Relaxed structures: Y3C

In Y3C, every Y atom was replaced by Sc or La. Each began in the structure of Y3C, and the atoms and the lattice relaxed within its symmetry.

Y3C (R-3m), relaxed in PBEsol (our DFT code):
{"group": "R-3m", "cell": {"a": 3.542, "c": 27.128}, "sites": [["C", "3b", 0, 0, 0.5], ["Y", "3a", 0, 0, 0], ["Y", "6c", 0, 0, 0.2162]]}

Y3C (R-3m), relaxed in LDA (VASP):
{"group": "R-3m", "cell": {"a": 3.501, "c": 26.822}, "sites": [["C", "3b", 0, 0, 0.5], ["Y", "3a", 0, 0, 0], ["Y", "6c", 0, 0, 0.2166]]}

Sc3C (R-3m), relaxed in LDA (VASP):
{"group": "R-3m", "cell": {"a": 3.239, "c": 24.343}, "sites": [["C", "3b", 0, 0, 0.5], ["Sc", "3a", 0, 0, 0], ["Sc", "6c", 0, 0, 0.2167]]}

Sc3C (R-3m), relaxed in OFR2 (VASP):
{"group": "R-3m", "cell": {"a": 3.303, "c": 24.696}, "sites": [["C", "3b", 0, 0, 0.5], ["Sc", "3a", 0, 0, 0], ["Sc", "6c", 0, 0, 0.2164]]}

La3C (R-3m), relaxed in r2SCAN (our DFT code):
{"group": "R-3m", "cell": {"a": 3.714, "c": 30.839}, "sites": [["C", "3b", 0, 0, 0.5], ["La", "3a", 0, 0, 0], ["La", "6c", 0, 0, 0.2144]]}

La3C (R-3m), relaxed in OFR2 (VASP):
{"group": "R-3m", "cell": {"a": 3.676, "c": 30.232}, "sites": [["C", "3b", 0, 0, 0.5], ["La", "3a", 0, 0, 0], ["La", "6c", 0, 0, 0.2152]]}

La3C (R-3m), held on the lattice of Y3C, relaxed in PBEsol (our DFT code):
{"group": "R-3m", "cell": {"a": 3.542, "c": 27.128}, "sites": [["C", "3b", 0, 0, 0.5], ["La", "3a", 0, 0, 0], ["La", "6c", 0, 0, 0.2212]]}

La3C (R-3m), held on the lattice of Y3C, relaxed in r2SCAN (our DFT code):
{"group": "R-3m", "cell": {"a": 3.599, "c": 27.569}, "sites": [["C", "3b", 0, 0, 0.5], ["La", "3a", 0, 0, 0], ["La", "6c", 0, 0, 0.2205]]}

La3C (R-3m), held on the lattice of Y3C, relaxed in OFR2 (VASP):
{"group": "R-3m", "cell": {"a": 3.572, "c": 27.216}, "sites": [["C", "3b", 0, 0, 0.5], ["La", "3a", 0, 0, 0], ["La", "6c", 0, 0, 0.2211]]}
